Relaxed structures: YSe

Films of YSe with (001) faces were cut to different thicknesses. Each has the bulk's composition, and bare surfaces. The in-plane lattice was held at the bulk's, and all atoms relaxed.

The (001) surface of YSe (Fm-3m), 5.7 Å film, relaxed in r2SCAN (VASP):
4
Lattice="4.0725 0 0 0 4.0725 0 0 0 15.8457" pbc="T T F"
Se 2.036 2.036 6.187
Y 0 0 6.776
Y 2.036 2.036 9.07
Se 0 0 9.658

The (001) surface of YSe (Fm-3m), 5.7 Å film, relaxed in PBEsol (VASP):
4
Lattice="4.0244 0 0 0 4.0244 0 0 0 15.8457" pbc="T T F"
Se 2.012 2.012 6.209
Y 0 0 6.783
Y 2.012 2.012 9.063
Se 0 0 9.637

The (001) surface of YSe (Fm-3m), 8.5 Å film, relaxed in r2SCAN (VASP):
6
Lattice="4.0725 0 0 0 4.0725 0 0 0 18.6914" pbc="T T F"
Se 2.036 2.036 6.245
Y 0 0 6.672
Se 0 0 9.346
Y 2.036 2.036 9.346
Y 0 0 12.02
Se 2.036 2.036 12.446

The (001) surface of YSe (Fm-3m), 11.4 Å film, relaxed in r2SCAN (VASP):
8
Lattice="4.0725 0 0 0 4.0725 0 0 0 21.5371" pbc="T T F"
Se 2.036 2.036 6.101
Y 0 0 6.65
Y 2.036 2.036 9.036
Se 0 0 9.484
Se 2.036 2.036 12.053
Y 0 0 12.501
Y 2.036 2.036 14.887
Se 0 0 15.436

The (001) surface of YSe (Fm-3m), 14.2 Å film, relaxed in r2SCAN (VASP):
10
Lattice="4.0725 0 0 0 4.0725 0 0 0 24.3828" pbc="T T F"
Se 2.036 2.036 6.083
Y 0 0 6.621
Y 2.036 2.036 9.055
Se 0 0 9.395
Y 0 0 12.191
Se 2.036 2.036 12.191
Se 0 0 14.988
Y 2.036 2.036 15.328
Y 0 0 17.762
Se 2.036 2.036 18.3

The (001) surface of YSe (Fm-3m), 14.2 Å film, relaxed in PBEsol (VASP):
10
Lattice="4.0244 0 0 0 4.0244 0 0 0 24.3828" pbc="T T F"
Se 2.012 2.012 6.252
Y 0 0 6.7
Y 2.012 2.012 9.215
Se 0 0 9.415
Y 0 0 12.191
Se 2.012 2.012 12.191
Se 0 0 14.967
Y 2.012 2.012 15.168
Y 0 0 17.683
Se 2.012 2.012 18.131

The (001) surface of YSe (Fm-3m), 14.2 Å film, relaxed in WC (GPAW):
10
Lattice="4.0233 0 0 0 4.0233 0 0 0 24.3828" pbc="T T F"
Se 2.012 2.012 6.25
Y 0 0 6.698
Y 2.012 2.012 9.213
Se 0 0 9.415
Y 0 0 12.191
Se 2.012 2.012 12.191
Se 0 0 14.968
Y 2.012 2.012 15.17
Y 0 0 17.685
Se 2.012 2.012 18.133
